Relaxed structures: K3CuC4N4

One point defect at a time was put into K3CuC4N4: C vacancy (3-fold site); Cu vacancy; K interstitial. The perfect cell has 48 atoms. Its lattice was held, and the atoms relaxed.

K3CuC4N4 (R3c), relaxed in PBEsol:
{"group": "R3c", "cell": {"a": 9.67, "c": 16.875}, "sites": [["C", "6a", 0, 0, 0.1744], ["C", "18b", 0.0243, 0.1976, 0.523], ["Cu", "6a", 0, 0, 0.0603], ["K", "18b", 0.0475, 0.4364, 0.0006], ["N", "6a", 0, 0, 0.2442], ["N", "18b", 0.0104, 0.3878, 0.1697]]}

K3CuC4N4 (R3c), relaxed in r2SCAN:
{"group": "R3c", "cell": {"a": 9.695, "c": 16.967}, "sites": [["C", "6a", 0, 0, 0.1736], ["C", "18b", 0.0195, 0.1974, 0.522], ["Cu", "6a", 0, 0, 0.0587], ["K", "18b", 0.0459, 0.4309, 0.0017], ["N", "6a", 0, 0, 0.2427], ["N", "18b", 0.0109, 0.383, 0.1708]]}

A neutral C vacancy (3-fold site) in K3CuC4N4 (R3c), 48-atom cell, spin-polarized, relaxed in PBEsol:
47
Lattice="-9.6703 0 0 -4.8351 -8.3747 0 0 5.5831 11.2503" pbc="T T T"
N -3.728 -5.658 0.036
K -6.512 -4.712 0.038
N -7.841 -2.291 0.097
C -4.136 -6.704 0.394
C -8.566 -1.42 0.418
C -1.784 -0.204 0.366
Cu -9.675 0.011 1.031
N -9.645 -5.559 1.132
K -12.173 -6.063 2.805
N -11.617 -3.196 2.826
K -8.839 -3.196 2.819
N -5.925 -0.101 2.834
K -3.162 0.852 2.819
N -6.636 -5.132 2.924
C -9.687 -0.004 2.956
C -3.05 -3.018 3.199
C -5.539 -1.15 3.208
C -5.92 -4.263 3.27
Cu -4.832 -2.804 3.869
N -9.689 -0.023 4.135
K -7.191 -0.484 5.616
N -8.534 -2.88 5.687
K -11.342 -1.961 5.654
N -3.09 0.422 5.678
N -7.716 2.399 5.67
C -4.823 -2.832 5.793
K -0.805 2.257 5.842
C -8.934 -3.932 6.032
C -3.767 1.322 6.022
C -6.608 2.584 6.023
Cu -4.817 2.787 6.659
N -4.832 -2.894 6.97
K -7.189 -3.437 8.442
K -4.115 -0.405 8.447
N -11.436 -2.129 8.545
N -6.92 -0.424 8.493
K -8.049 3.597 8.506
C -4.826 2.79 8.581
C -8.012 -0.056 8.743
N -10.434 2.088 8.725
C -10.821 -1.147 8.766
Cu -9.811 0.44 9.275
N -4.84 2.798 9.76
K -2.272 2.297 11.142
C -9.707 0.188 11.217
N -2.888 5.223 11.236
K -5.659 5.284 11.19

A neutral C vacancy (3-fold site) in K3CuC4N4 (R3c), 48-atom cell, spin-polarized, relaxed in r2SCAN:
47
Lattice="-9.6949 0 0 -4.8475 -8.396 0 0 5.5974 11.3115" pbc="T T T"
K -6.535 -4.785 0.05
N -2.918 -0.308 0.012
N -3.695 -5.673 0.058
N -7.886 -2.338 0.106
C -4.104 -6.722 0.381
C -8.606 -1.463 0.398
C -1.808 -0.166 0.356
Cu -9.696 0.008 1.009
N -9.676 -5.577 1.144
K -12.238 -6.04 2.841
K -8.808 -3.189 2.854
N -11.623 -3.143 2.858
N -6.003 -0.111 2.869
K -3.185 0.795 2.854
N -6.618 -5.202 2.963
C -9.704 -0.006 2.958
C -3.037 -2.981 3.197
C -5.607 -1.161 3.206
C -5.908 -4.323 3.271
Cu -4.847 -2.816 3.859
N -9.706 -0.022 4.129
N -8.498 -2.889 5.741
K -11.354 -2.01 5.697
K -7.174 -0.443 5.665
N -3.129 0.382 5.725
N -7.76 2.465 5.72
C -4.841 -2.837 5.808
K -0.856 2.292 5.865
C -8.908 -3.942 6.047
C -3.801 1.289 6.035
C -6.647 2.637 6.037
Cu -4.828 2.797 6.663
N -4.853 -2.896 6.979
K -7.242 -3.387 8.505
K -4.087 -0.39 8.51
N -11.45 -2.182 8.594
N -6.915 -0.383 8.557
C -4.833 2.801 8.609
K -8.07 3.583 8.556
C -10.843 -1.201 8.801
C -8.011 -0.033 8.783
N -10.497 2.074 8.781
Cu -9.842 0.411 9.324
N -4.843 2.809 9.781
K -2.255 2.339 11.229
C -9.74 0.175 11.296
K -5.722 5.326 11.275

A neutral Cu vacancy in K3CuC4N4 (R3c), 48-atom cell, spin-polarized, relaxed in PBEsol:
{"group": "R3", "cell": {"a": 9.67, "c": 33.751}, "sites": [["C", "3a", 0, 0, 0.1015], ["C", "3a", 0, 0, 0.3396], ["C", "3a", 0, 0, 0.5814], ["C", "3a", 0, 0, 0.8406], ["C", "9b", 0.0506, 0.4535, 0.6671], ["C", "9b", 0.1486, 0.4702, 0.1758], ["C", "9b", 0.1551, 0.6777, 0.9274], ["C", "9b", 0.1632, 0.694, 0.4304], ["Cu", "3a", 0, 0, 0.2822], ["Cu", "3a", 0, 0, 0.5245], ["Cu", "3a", 0, 0, 0.7835], ["K", "9b", 0.0813, 0.7025, 0.3357], ["K", "9b", 0.0933, 0.7135, 0.8344], ["K", "9b", 0.0959, 0.3636, 0.0825], ["K", "9b", 0.1027, 0.3808, 0.5844], ["N", "3a", 0, 0, 0.1364], ["N", "3a", 0, 0, 0.3745], ["N", "3a", 0, 0, 0.6162], ["N", "3a", 0, 0, 0.8755], ["N", "9b", 0.0028, 0.3843, 0.3347], ["N", "9b", 0.0365, 0.3454, 0.1687], ["N", "9b", 0.0483, 0.6913, 0.9156], ["N", "9b", 0.0573, 0.713, 0.4205]]}

A neutral Cu vacancy in K3CuC4N4 (R3c), 48-atom cell, spin-polarized, relaxed in r2SCAN:
{"group": "R3", "cell": {"a": 9.695, "c": 33.934}, "sites": [["C", "3a", 0, 0, 0.16], ["C", "3a", 0, 0, 0.4188], ["C", "3a", 0, 0, 0.661], ["C", "3a", 0, 0, 0.897], ["C", "9b", 0.0049, 0.8162, 0.7399], ["C", "9b", 0.0072, 0.1962, 0.4912], ["C", "9b", 0.024, 0.8259, 0.237], ["C", "9b", 0.1232, 0.392, 0.6663], ["Cu", "3a", 0, 0, 0.2176], ["Cu", "3a", 0, 0, 0.4759], ["Cu", "3a", 0, 0, 0.7189], ["K", "9b", 0.0271, 0.4228, 0.2506], ["K", "9b", 0.0344, 0.7473, 0.3309], ["K", "9b", 0.0438, 0.7546, 0.832], ["K", "9b", 0.0477, 0.4314, 0.7485], ["N", "3a", 0, 0, 0.1255], ["N", "3a", 0, 0, 0.3844], ["N", "3a", 0, 0, 0.6266], ["N", "3a", 0, 0, 0.8625], ["N", "9b", 0.0106, 0.6239, 0.9127], ["N", "9b", 0.0132, 0.3659, 0.1644], ["N", "9b", 0.0176, 0.7087, 0.7507], ["N", "9b", 0.0485, 0.337, 0.9974]]}

A neutral K interstitial in K3CuC4N4 (R3c), 48-atom cell, spin-polarized, relaxed in PBEsol:
{"group": "R3", "cell": {"a": 9.67, "c": 33.751}, "sites": [["C", "3a", 0, 0, 0.0798], ["C", "3a", 0, 0, 0.3409], ["C", "3a", 0, 0, 0.585], ["C", "3a", 0, 0, 0.8333], ["C", "9b", 0.1543, 0.468, 0.6745], ["C", "9b", 0.1566, 0.4592, 0.1784], ["C", "9b", 0.1575, 0.689, 0.4248], ["C", "9b", 0.1592, 0.6893, 0.9305], ["Cu", "3a", 0, 0, 0.023], ["Cu", "3a", 0, 0, 0.2839], ["Cu", "3a", 0, 0, 0.5274], ["Cu", "3a", 0, 0, 0.7763], ["K", "3a", 0, 0, 0.1917], ["K", "9b", 0.0143, 0.7127, 0.8367], ["K", "9b", 0.0945, 0.3705, 0.0854], ["K", "9b", 0.0956, 0.3758, 0.586], ["K", "9b", 0.0999, 0.7172, 0.3351], ["N", "3a", 0, 0, 0.1146], ["N", "3a", 0, 0, 0.3757], ["N", "3a", 0, 0, 0.62], ["N", "3a", 0, 0, 0.8686], ["N", "9b", 0.0081, 0.3925, 0.8411], ["N", "9b", 0.0454, 0.3388, 0.6691], ["N", "9b", 0.0501, 0.7114, 0.4187], ["N", "9b", 0.0539, 0.7075, 0.9192]]}
